Relaxed structures: Y2CuGa8

In Y2CuGa8, one Ga atom in 24 (site 2 of 3) was replaced by Al or Ge. All runs used one cell of 33 atoms, in which the atoms and the lattice relaxed.

Y2CuGa8 (Cmmm), relaxed in r2SCAN:
{"group": "Cmmm", "cell": {"a": 6.069, "b": 6.083, "c": 10.905}, "sites": [["Cu", "2a", 0, 0, 0], ["Ga", "4f", 0.25, 0.25, 0.5], ["Ga", "4l", 0, 0.5, 0.3011], ["Ga", "8m", 0.25, 0.25, 0.1211], ["Y", "4k", 0, 0, 0.3099]]}

Y2CuGa8 (Cmmm), relaxed in PBE:
{"group": "Cmmm", "cell": {"a": 6.13, "b": 6.142, "c": 11.022}, "sites": [["Cu", "2a", 0, 0, 0], ["Ga", "4f", 0.25, 0.25, 0.5], ["Ga", "4l", 0, 0.5, 0.3056], ["Ga", "8m", 0.25, 0.25, 0.1221], ["Y", "4k", 0, 0, 0.3102]]}

Al substituting for Ga (site 2 of 3) in Y2CuGa8 (Cmmm), 1 in 24, relaxed in r2SCAN:
{"group": "P2/m", "cell": {"a": 6.067, "b": 10.918, "c": 9.601, "beta": 108.25}, "sites": [["Al", "1h", 0.5, 0.5, 0.5], ["Cu", "1d", 0.5, 0, 0], ["Cu", "2m", 0.1657, 0, 0.333], ["Ga", "1f", 0, 0.5, 0.5], ["Ga", "2i", 0, 0.3012, 0], ["Ga", "2k", 0, 0.1209, 0.5], ["Ga", "2l", 0.5, 0.1211, 0.5], ["Ga", "2n", 0.1666, 0.5, 0.8333], ["Ga", "2n", 0.3399, 0.5, 0.1725], ["Ga", "4o", 0.1683, 0.121, 0.8337], ["Ga", "4o", 0.3333, 0.1211, 0.1664], ["Ga", "4o", 0.3356, 0.3042, 0.6649], ["Y", "2j", 0.5, 0.3106, 0], ["Y", "4o", 0.1628, 0.3084, 0.3319]]}

Al substituting for Ga (site 2 of 3) in Y2CuGa8 (Cmmm), 1 in 24, relaxed in PBE:
{"group": "P2/m", "cell": {"a": 6.123, "b": 11.035, "c": 9.697, "beta": 108.24}, "sites": [["Al", "1h", 0.5, 0.5, 0.5], ["Cu", "1d", 0.5, 0, 0], ["Cu", "2m", 0.1658, 0, 0.3329], ["Ga", "1f", 0, 0.5, 0.5], ["Ga", "2i", 0, 0.306, 0], ["Ga", "2k", 0, 0.1219, 0.5], ["Ga", "2l", 0.5, 0.122, 0.5], ["Ga", "2n", 0.1674, 0.5, 0.8332], ["Ga", "2n", 0.3377, 0.5, 0.1712], ["Ga", "4o", 0.1681, 0.122, 0.8336], ["Ga", "4o", 0.3333, 0.1221, 0.1665], ["Ga", "4o", 0.3355, 0.3083, 0.665], ["Y", "2j", 0.5, 0.3107, 0], ["Y", "4o", 0.1632, 0.3089, 0.3322]]}

Ge substituting for Ga (site 2 of 3) in Y2CuGa8 (Cmmm), 1 in 24, relaxed in r2SCAN:
{"group": "P2/m", "cell": {"a": 6.066, "b": 10.913, "c": 9.619, "beta": 108.09}, "sites": [["Cu", "1d", 0.5, 0, 0], ["Cu", "2m", 0.1661, 0, 0.3336], ["Ga", "1h", 0.5, 0.5, 0.5], ["Ga", "2i", 0, 0.3004, 0], ["Ga", "2k", 0, 0.1204, 0.5], ["Ga", "2l", 0.5, 0.1214, 0.5], ["Ga", "2n", 0.1666, 0.5, 0.8397], ["Ga", "2n", 0.3348, 0.5, 0.1677], ["Ga", "4o", 0.1668, 0.1209, 0.8335], ["Ga", "4o", 0.3323, 0.121, 0.1669], ["Ga", "4o", 0.3391, 0.2988, 0.6688], ["Ge", "1f", 0, 0.5, 0.5], ["Y", "2j", 0.5, 0.3094, 0], ["Y", "4o", 0.1625, 0.3117, 0.3351]]}

Ge substituting for Ga (site 2 of 3) in Y2CuGa8 (Cmmm), 1 in 24, relaxed in PBE:
{"group": "P2/m", "cell": {"a": 6.133, "b": 11.014, "c": 9.716, "beta": 108.08}, "sites": [["Cu", "1d", 0.5, 0, 0], ["Cu", "2m", 0.1664, 0, 0.3336], ["Ga", "1h", 0.5, 0.5, 0.5], ["Ga", "2i", 0, 0.3042, 0], ["Ga", "2k", 0, 0.1215, 0.5], ["Ga", "2l", 0.5, 0.1226, 0.5], ["Ga", "2n", 0.1684, 0.5, 0.8378], ["Ga", "2n", 0.3318, 0.5, 0.1664], ["Ga", "4o", 0.167, 0.1218, 0.8332], ["Ga", "4o", 0.3325, 0.122, 0.167], ["Ga", "4o", 0.3389, 0.3042, 0.6687], ["Ge", "1f", 0, 0.5, 0.5], ["Y", "2j", 0.5, 0.3095, 0], ["Y", "4o", 0.1625, 0.3116, 0.335]]}
